Mn2PbO4 (Ama2)

The starting structure is that of PbGa2O4 (Ama2), with Ga replaced by Mn.

VASP relaxed the atoms and the lattice in PBE+U, with PBE PAW potentials (O, Mn_pv, Pb_d), a 520 eV cutoff, Gaussian smearing of 0.05 eV, U = 3.9 eV on Mn d and 3×5×5 k-points along the computed cell's own vectors. r2SCAN was run once at that geometry, with no U, from the same starting spins. The spins are collinear and spin–orbit coupling is left out, so no moment has an orbital part. An atom's moment is the part within a sphere round it, so the atoms' moments needn't add up to the cell's. In a test, such moments on V to Ni lay typically 0.2 to 0.4 μB from measured ordered moments. In a test, a search of spin orders like the one below ended with antiparallel spins for three in four known antiferromagnets, and with parallel ones for seven in eight ferromagnets.

Computing times, on virtual CPUs of a shared Intel Xeon server
Method | k-points | Work | Runs | Total CPU time
PBE+U (VASP) | 3×5×5 | 1 cell of 14 atoms, relaxed | 7 | 4.3 h
r2SCAN (VASP) | 3×5×5 | 1 cell of 14 atoms, fixed geometry | 1 | 29 min
A total includes any relaxation, mostly from another method's geometry, and further runs for band edges, spin states, other properties or references, whose cells and meshes can differ.

A machine-learned potential finds that the relaxed structure, once disturbed, distorts and gains about 14 meV per atom or more. In a metal, r2SCAN tends to overstate moments. The PBE+U formation energy is against the pure elements, each relaxed by the same method but with no U on Mn. It includes the fitted corrections of Wang et al. (2021) that the Materials Project uses: −0.687 eV for each O and −1.668 eV for each Mn. In a test on known compounds, such values lay typically 0.05 eV per atom from measured enthalpies, and over 0.18 in one case of ten. It doesn't show whether the crystal is stable against other compounds.

The crystal is orthorhombic, Ama2 (No. 40), with a = 8.172 Å, b = 10.488 Å, c = 5.363 Å. These and the sites are of the conventional cell, and the computed one has 14 atoms.

Element | Site | Position | Spin moment in PBE+U (μB) | Spin moment in r2SCAN (μB)
O | 4b | 1/4, 0.1799, 0.2889 | −0.04 | 0.03
O | 4a | 0, 0, 0.3712 | −0.11 | −0.03
O | 8c | 0.0402, 0.1718, 0.8202 | −0.05 | 0.02
Mn | 8c | 0.0397, 0.1703, 0.4569 | 3.94 | 3.75
Pb | 4b | 1/4, 0.0350, 0.9776 | 0.02 | 0.02

Property | Method and value
Net spin moment of the 14-atom cell | PBE+U gives 16.00 μB, r2SCAN gives 16.00 μB
Formation energy | PBE+U gives −1.658 eV/atom
Volume | PBE+U gives 16.41 Å³ per atom

In PBE+U the state given has parallel spins, and no gap or one of under 0.1 eV. Its spins started with sizes of 5 μB on Mn. The crystal was first relaxed from a start with parallel spins, and two other patterns of signs were then tried at that geometry. The first state is the one given. The nearest other had antiparallel spins that cancel, and lay 17 meV per atom of Mn above it. An order that wasn't tried may lie lower. The relaxation kept the symmetry of the atoms and their starting spins. Any distortions of under 0.02 Å were then averaged out.